LiInS2 (I41/amd)

LiInS2 was derived from LiInO2 (I41/amd) by replacing O by S.

VASP relaxed the cell in r2SCAN, with PBE PAW potentials (Li_sv, S, In_d), a 520 eV cutoff, Gaussian smearing of 0.02 eV. That geometry also served for the hybrid HSE06@PBE (GPAW). A copy was also relaxed with PBEsol (VASP) and the machine-learned potential SevenNet-l3i5.

Computing times, on virtual CPUs of a shared Intel Xeon server
Method | k-points | One run
r2SCAN (VASP) | 7×7×7 | not given
PBEsol (VASP) | 7×7×7 | not given
MS2 (GPAW) | 7×7×7 | 16 min on 2 CPUs
HSE06@PBE (GPAW) | 4×4×4 | 4.6 min on 4 CPUs
SevenNet-l3i5 | n/a | under 1 s on 1 CPU
One run is the wall time to compute the 8-atom cell from scratch, at fixed geometry with those k-points, plus any analysis of its bands, orbitals and charges, which differs between methods.

The formation energy's elemental references include the S8 molecule.

{"space_group": "I41/amd (No. 141, origin choice 1)", "abc_angstrom": [5.332, 5.332, 10.638], "angles": [90, 90, 90], "sites": [["Li", "4a", 0, 0, 0], ["S", "8e", 0, 0, 0.2613], ["In", "4b", 0, 0, 0.5]]}

Li has 6 S at 2.67 to 2.78 Å; In has 6 S at 2.54 to 2.67 Å.

Property | Method and value
Band gap (eV) | r2SCAN gives 1.38, HSE06@PBE gives 1.77, PBEsol gives 0.92
Formation energy (eV/atom) | r2SCAN gives −1.067, PBEsol gives −0.894, SevenNet-l3i5 gives −0.856
Volume per atom (Å³) | r2SCAN gives 18.90, PBEsol gives 18.54, SevenNet-l3i5 gives 19.36
Mean static permittivity | PBEsol gives 34.4
Bulk modulus (GPa) | PBEsol gives 54, SevenNet-l3i5 gives 48
Harmonic-mean electron mass (m_e) | r2SCAN gives 0.485, PBEsol gives 0.483
Long-wavelength refractive index | PBEsol gives 2.82
Shear modulus (GPa) | PBEsol gives 36, SevenNet-l3i5 gives 30

In r2SCAN the gap is indirect; the valence edge is mainly S p; the conduction edge is mainly In s and S p.

A sample of this composition has been made, with a cell that fits Pna21 (quoted by Fossier et al., 2004).

At 0 K, PBEsol finds no imaginary vibration at the zone centre.